Relaxed structures: Cu3Zn

In Cu3Zn, one Zn atom in 9 was replaced by Li, Ga or Cd. All runs used one cell of 36 atoms, in which the atoms and the lattice relaxed.

Cu3Zn (I4/mmm), relaxed in r2SCAN:
{"group": "I4/mmm", "cell": {"a": 3.633, "c": 7.221}, "sites": [["Cu", "2a", 0, 0, 0], ["Cu", "4d", 0, 0.5, 0.25], ["Zn", "2b", 0, 0, 0.5]]}

Cu3Zn (I4/mmm), relaxed in PBEsol:
{"group": "I4/mmm", "cell": {"a": 3.612, "c": 7.223}, "sites": [["Cu", "2a", 0, 0, 0], ["Cu", "4d", 0, 0.5, 0.25], ["Zn", "2b", 0, 0, 0.5]]}

Cu3Zn (I4/mmm), relaxed in r2SCAN+D3(BJ)-ATM:
{"group": "I4/mmm", "cell": {"a": 3.619, "c": 7.192}, "sites": [["Cu", "2a", 0, 0, 0], ["Cu", "4d", 0, 0.5, 0.25], ["Zn", "2b", 0, 0, 0.5]]}

Cu3Zn (I4/mmm), relaxed in HSEsol:
{"group": "I4/mmm", "cell": {"a": 3.634, "c": 7.242}, "sites": [["Cu", "2a", 0, 0, 0], ["Cu", "4d", 0, 0.5, 0.25], ["Zn", "2b", 0, 0, 0.5]]}

Cu3Zn (I4/mmm), relaxed in HSE06:
{"group": "I4/mmm", "cell": {"a": 3.685, "c": 7.35}, "sites": [["Cu", "2a", 0, 0, 0], ["Cu", "4d", 0, 0.5, 0.25], ["Zn", "2b", 0, 0, 0.5]]}

Li substituting for Zn in Cu3Zn (I4/mmm), 1 in 9, relaxed in r2SCAN:
{"group": "I4/mmm", "cell": {"a": 10.876, "c": 7.228}, "sites": [["Cu", "2a", 0, 0, 0], ["Cu", "4d", 0, 0.5, 0.25], ["Cu", "8h", 0.1665, 0.1665, 0.5], ["Cu", "8i", 0, 0.3348, 0], ["Cu", "16k", 0.1667, 0.3333, 0.25], ["Cu", "16n", 0, 0.1664, 0.2495], ["Li", "2b", 0, 0, 0.5], ["Zn", "8h", 0.1663, 0.1663, 0], ["Zn", "8j", 0, 0.3314, 0.5]]}

Li substituting for Zn in Cu3Zn (I4/mmm), 1 in 9, relaxed in PBEsol:
{"group": "I4/mmm", "cell": {"a": 10.837, "c": 7.197}, "sites": [["Cu", "2a", 0, 0, 0], ["Cu", "4d", 0, 0.5, 0.25], ["Cu", "8h", 0.1664, 0.1664, 0.5], ["Cu", "8i", 0, 0.3346, 0], ["Cu", "16k", 0.1667, 0.3333, 0.25], ["Cu", "16n", 0, 0.1663, 0.2496], ["Li", "2b", 0, 0, 0.5], ["Zn", "8h", 0.1664, 0.1664, 0], ["Zn", "8j", 0, 0.3315, 0.5]]}

Li substituting for Zn in Cu3Zn (I4/mmm), 1 in 9, relaxed in r2SCAN+D3(BJ)-ATM:
{"group": "I4/mmm", "cell": {"a": 10.835, "c": 7.196}, "sites": [["Cu", "2a", 0, 0, 0], ["Cu", "4d", 0, 0.5, 0.25], ["Cu", "8h", 0.1664, 0.1664, 0.5], ["Cu", "8i", 0, 0.3346, 0], ["Cu", "16k", 0.1668, 0.3332, 0.25], ["Cu", "16n", 0, 0.1663, 0.2497], ["Li", "2b", 0, 0, 0.5], ["Zn", "8h", 0.1663, 0.1663, 0], ["Zn", "8j", 0, 0.3315, 0.5]]}

Li substituting for Zn in Cu3Zn (I4/mmm), 1 in 9, relaxed in HSEsol:
{"group": "I4/mmm", "cell": {"a": 10.849, "c": 7.295}, "sites": [["Cu", "2a", 0, 0, 0], ["Cu", "4d", 0, 0.5, 0.25], ["Cu", "8h", 0.1667, 0.1667, 0.5], ["Cu", "8i", 0, 0.335, 0], ["Cu", "16k", 0.1667, 0.3333, 0.25], ["Cu", "16n", 0, 0.1666, 0.2494], ["Li", "2b", 0, 0, 0.5], ["Zn", "8h", 0.1661, 0.1661, 0], ["Zn", "8j", 0, 0.3314, 0.5]]}

Li substituting for Zn in Cu3Zn (I4/mmm), 1 in 9, relaxed in HSE06:
{"group": "I4/mmm", "cell": {"a": 11.001, "c": 7.405}, "sites": [["Cu", "2a", 0, 0, 0], ["Cu", "4d", 0, 0.5, 0.25], ["Cu", "8h", 0.1667, 0.1667, 0.5], ["Cu", "8i", 0, 0.3351, 0], ["Cu", "16k", 0.1667, 0.3333, 0.25], ["Cu", "16n", 0, 0.1666, 0.2494], ["Li", "2b", 0, 0, 0.5], ["Zn", "8h", 0.1661, 0.1661, 0], ["Zn", "8j", 0, 0.3313, 0.5]]}

Ga substituting for Zn in Cu3Zn (I4/mmm), 1 in 9, relaxed in r2SCAN:
{"group": "I4/mmm", "cell": {"a": 10.898, "c": 7.238}, "sites": [["Cu", "2a", 0, 0, 0], ["Cu", "4d", 0, 0.5, 0.25], ["Cu", "8h", 0.1669, 0.1669, 0.5], ["Cu", "8i", 0, 0.3331, 0], ["Cu", "16k", 0.1666, 0.3334, 0.25], ["Cu", "16n", 0, 0.1671, 0.2499], ["Ga", "2b", 0, 0, 0.5], ["Zn", "8h", 0.1667, 0.1667, 0], ["Zn", "8j", 0, 0.3342, 0.5]]}

Ga substituting for Zn in Cu3Zn (I4/mmm), 1 in 9, relaxed in PBEsol:
{"group": "I4/mmm", "cell": {"a": 10.844, "c": 7.227}, "sites": [["Cu", "2a", 0, 0, 0], ["Cu", "4d", 0, 0.5, 0.25], ["Cu", "8h", 0.167, 0.167, 0.5], ["Cu", "8i", 0, 0.3332, 0], ["Cu", "16k", 0.1666, 0.3334, 0.25], ["Cu", "16n", 0, 0.1671, 0.2498], ["Ga", "2b", 0, 0, 0.5], ["Zn", "8h", 0.1667, 0.1667, 0], ["Zn", "8j", 0, 0.3341, 0.5]]}

Ga substituting for Zn in Cu3Zn (I4/mmm), 1 in 9, relaxed in r2SCAN+D3(BJ)-ATM:
{"group": "I4/mmm", "cell": {"a": 10.868, "c": 7.193}, "sites": [["Cu", "2a", 0, 0, 0], ["Cu", "4d", 0, 0.5, 0.25], ["Cu", "8h", 0.1669, 0.1669, 0.5], ["Cu", "8i", 0, 0.3331, 0], ["Cu", "16k", 0.1666, 0.3334, 0.25], ["Cu", "16n", 0, 0.1671, 0.2498], ["Ga", "2b", 0, 0, 0.5], ["Zn", "8h", 0.1668, 0.1668, 0], ["Zn", "8j", 0, 0.3342, 0.5]]}

Ga substituting for Zn in Cu3Zn (I4/mmm), 1 in 9, relaxed in HSEsol:
{"group": "I4/mmm", "cell": {"a": 10.948, "c": 7.191}, "sites": [["Cu", "2a", 0, 0, 0], ["Cu", "4d", 0, 0.5, 0.25], ["Cu", "8h", 0.1667, 0.1667, 0.5], ["Cu", "8i", 0, 0.3329, 0], ["Cu", "16k", 0.1666, 0.3334, 0.25], ["Cu", "16n", 0, 0.1669, 0.2501], ["Ga", "2b", 0, 0, 0.5], ["Zn", "8h", 0.1669, 0.1669, 0], ["Zn", "8j", 0, 0.3342, 0.5]]}

Ga substituting for Zn in Cu3Zn (I4/mmm), 1 in 9, relaxed in HSE06:
{"group": "I4/mmm", "cell": {"a": 11.105, "c": 7.292}, "sites": [["Cu", "2a", 0, 0, 0], ["Cu", "4d", 0, 0.5, 0.25], ["Cu", "8h", 0.1667, 0.1667, 0.5], ["Cu", "8i", 0, 0.3328, 0], ["Cu", "16k", 0.1667, 0.3333, 0.25], ["Cu", "16n", 0, 0.1668, 0.2502], ["Ga", "2b", 0, 0, 0.5], ["Zn", "8h", 0.1669, 0.1669, 0], ["Zn", "8j", 0, 0.3342, 0.5]]}

Cd substituting for Zn in Cu3Zn (I4/mmm), 1 in 9, relaxed in r2SCAN:
{"group": "I4/mmm", "cell": {"a": 10.96, "c": 7.25}, "sites": [["Cd", "2b", 0, 0, 0.5], ["Cu", "2a", 0, 0, 0], ["Cu", "4d", 0, 0.5, 0.25], ["Cu", "8h", 0.1703, 0.1703, 0.5], ["Cu", "8i", 0, 0.336, 0], ["Cu", "16k", 0.1662, 0.3338, 0.25], ["Cu", "16n", 0, 0.1707, 0.2433], ["Zn", "8h", 0.1669, 0.1669, 0], ["Zn", "8j", 0, 0.3322, 0.5]]}

Cd substituting for Zn in Cu3Zn (I4/mmm), 1 in 9, relaxed in PBEsol:
{"group": "I4/mmm", "cell": {"a": 10.912, "c": 7.229}, "sites": [["Cd", "2b", 0, 0, 0.5], ["Cu", "2a", 0, 0, 0], ["Cu", "4d", 0, 0.5, 0.25], ["Cu", "8h", 0.1702, 0.1702, 0.5], ["Cu", "8i", 0, 0.3358, 0], ["Cu", "16k", 0.1662, 0.3338, 0.25], ["Cu", "16n", 0, 0.1705, 0.2437], ["Zn", "8h", 0.1669, 0.1669, 0], ["Zn", "8j", 0, 0.3323, 0.5]]}

Cd substituting for Zn in Cu3Zn (I4/mmm), 1 in 9, relaxed in r2SCAN+D3(BJ)-ATM:
{"group": "I4/mmm", "cell": {"a": 10.917, "c": 7.221}, "sites": [["Cd", "2b", 0, 0, 0.5], ["Cu", "2a", 0, 0, 0], ["Cu", "4d", 0, 0.5, 0.25], ["Cu", "8h", 0.1703, 0.1703, 0.5], ["Cu", "8i", 0, 0.336, 0], ["Cu", "16k", 0.1662, 0.3338, 0.25], ["Cu", "16n", 0, 0.1707, 0.2433], ["Zn", "8h", 0.1669, 0.1669, 0], ["Zn", "8j", 0, 0.3322, 0.5]]}

Cd substituting for Zn in Cu3Zn (I4/mmm), 1 in 9, relaxed in HSEsol:
{"group": "I4/mmm", "cell": {"a": 10.96, "c": 7.269}, "sites": [["Cd", "2b", 0, 0, 0.5], ["Cu", "2a", 0, 0, 0], ["Cu", "4d", 0, 0.5, 0.25], ["Cu", "8h", 0.17, 0.17, 0.5], ["Cu", "8i", 0, 0.3356, 0], ["Cu", "16k", 0.1662, 0.3338, 0.25], ["Cu", "16n", 0, 0.1703, 0.244], ["Zn", "8h", 0.1669, 0.1669, 0], ["Zn", "8j", 0, 0.3325, 0.5]]}

Cd substituting for Zn in Cu3Zn (I4/mmm), 1 in 9, relaxed in HSE06:
{"group": "I4/mmm", "cell": {"a": 11.111, "c": 7.382}, "sites": [["Cd", "2b", 0, 0, 0.5], ["Cu", "2a", 0, 0, 0], ["Cu", "4d", 0, 0.5, 0.25], ["Cu", "8h", 0.1701, 0.1701, 0.5], ["Cu", "8i", 0, 0.3356, 0], ["Cu", "16k", 0.1662, 0.3338, 0.25], ["Cu", "16n", 0, 0.1704, 0.2439], ["Zn", "8h", 0.1668, 0.1668, 0], ["Zn", "8j", 0, 0.3324, 0.5]]}
